Relaxed structures: AlN

Shear strain was applied to AlN between [1-100] and [11-20]. The strain is the decrease of the right angle between them, in hundredths of a radian. Only the atoms relaxed in the strained cells.

AlN (P63mc), relaxed in HSE06 (our DFT code):
{"group": "P6_3mc", "cell": {"a": 3.105, "c": 4.969}, "sites": [["Al", "2b", "1/3", "2/3", 0.0015], ["N", "2b", "1/3", "2/3", 0.3835]]}

AlN (P63mc), relaxed in PBEsol+D3(BJ) (GPAW):
{"group": "P6_3mc", "cell": {"a": 3.104, "c": 4.963}, "sites": [["Al", "2b", "1/3", "2/3", 0.0014], ["N", "2b", "1/3", "2/3", 0.3836]]}

AlN (P63mc), relaxed in TM (VASP):
{"group": "P6_3mc", "cell": {"a": 3.105, "c": 4.977}, "sites": [["Al", "2b", "1/3", "2/3", 0.0017], ["N", "2b", "1/3", "2/3", 0.3833]]}

AlN (P63mc), +1.5% shear strain between [1-100] and [11-20], relaxed in HSE06 (our DFT code):
{"group": "P2_1", "cell": {"a": 3.085, "b": 4.969, "c": 3.105, "beta": 119.35}, "sites": [["Al", "2a", 0.3333, 0.9985, 0.6674], ["N", "2a", 0.3333, 0.6165, 0.6691]]}

AlN (P63mc), +1.5% shear strain between [1-100] and [11-20], relaxed in PBEsol (VASP):
{"group": "P2_1", "cell": {"a": 3.093, "b": 4.984, "c": 3.114, "beta": 119.35}, "sites": [["Al", "2a", 0.3333, 0.9985, 0.6674], ["N", "2a", 0.3333, 0.6165, 0.6692]]}

AlN (P63mc), +1.5% shear strain between [1-100] and [11-20], relaxed in PBEsol+D3(BJ) (GPAW):
{"group": "P2_1", "cell": {"a": 3.084, "b": 4.963, "c": 3.105, "beta": 119.35}, "sites": [["Al", "2a", 0.3333, 0.9986, 0.6675], ["N", "2a", 0.3333, 0.6164, 0.6692]]}

AlN (P63mc), +1.5% shear strain between [1-100] and [11-20], relaxed in TM (VASP):
{"group": "P2_1", "cell": {"a": 3.085, "b": 4.977, "c": 3.105, "beta": 119.35}, "sites": [["Al", "2a", 0.3333, 0.9983, 0.6674], ["N", "2a", 0.3333, 0.6167, 0.6692]]}

AlN (P63mc), +3% shear strain between [1-100] and [11-20], relaxed in HSE06 (our DFT code):
{"group": "P2_1", "cell": {"a": 3.065, "b": 4.969, "c": 3.105, "beta": 118.71}, "sites": [["Al", "2a", 0.3333, 0.9985, 0.6682], ["N", "2a", 0.3331, 0.6165, 0.6714]]}

AlN (P63mc), +3% shear strain between [1-100] and [11-20], relaxed in PBEsol (VASP):
{"group": "P2_1", "cell": {"a": 3.073, "b": 4.984, "c": 3.114, "beta": 118.71}, "sites": [["Al", "2a", 0.3333, 0.9985, 0.6682], ["N", "2a", 0.3331, 0.6165, 0.6716]]}

AlN (P63mc), +3% shear strain between [1-100] and [11-20], relaxed in PBEsol+D3(BJ) (GPAW):
{"group": "P2_1", "cell": {"a": 3.064, "b": 4.963, "c": 3.105, "beta": 118.71}, "sites": [["Al", "2a", 0.3333, 0.9986, 0.6683], ["N", "2a", 0.3331, 0.6164, 0.6717]]}

AlN (P63mc), +3% shear strain between [1-100] and [11-20], relaxed in TM (VASP):
{"group": "P2_1", "cell": {"a": 3.065, "b": 4.977, "c": 3.106, "beta": 118.71}, "sites": [["Al", "2a", 0.3333, 0.9983, 0.6682], ["N", "2a", 0.333, 0.6167, 0.6717]]}

AlN (P63mc), +4.5% shear strain between [1-100] and [11-20], relaxed in HSE06 (our DFT code):
{"group": "P2_1", "cell": {"a": 3.045, "b": 4.969, "c": 3.106, "beta": 118.05}, "sites": [["Al", "2a", 0.3333, 0.9985, 0.6689], ["N", "2a", 0.3327, 0.6165, 0.6737]]}

AlN (P63mc), +4.5% shear strain between [1-100] and [11-20], relaxed in PBEsol (VASP):
{"group": "P2_1", "cell": {"a": 3.053, "b": 4.984, "c": 3.114, "beta": 118.05}, "sites": [["Al", "2a", 0.3333, 0.9985, 0.669], ["N", "2a", 0.3327, 0.6165, 0.674]]}

AlN (P63mc), +4.5% shear strain between [1-100] and [11-20], relaxed in PBEsol+D3(BJ) (GPAW):
{"group": "P2_1", "cell": {"a": 3.044, "b": 4.963, "c": 3.105, "beta": 118.05}, "sites": [["Al", "2a", 0.3333, 0.9987, 0.6692], ["N", "2a", 0.3327, 0.6163, 0.6742]]}

AlN (P63mc), +4.5% shear strain between [1-100] and [11-20], relaxed in TM (VASP):
{"group": "P2_1", "cell": {"a": 3.045, "b": 4.977, "c": 3.106, "beta": 118.05}, "sites": [["Al", "2a", 0.3333, 0.9983, 0.669], ["N", "2a", 0.3327, 0.6167, 0.6741]]}
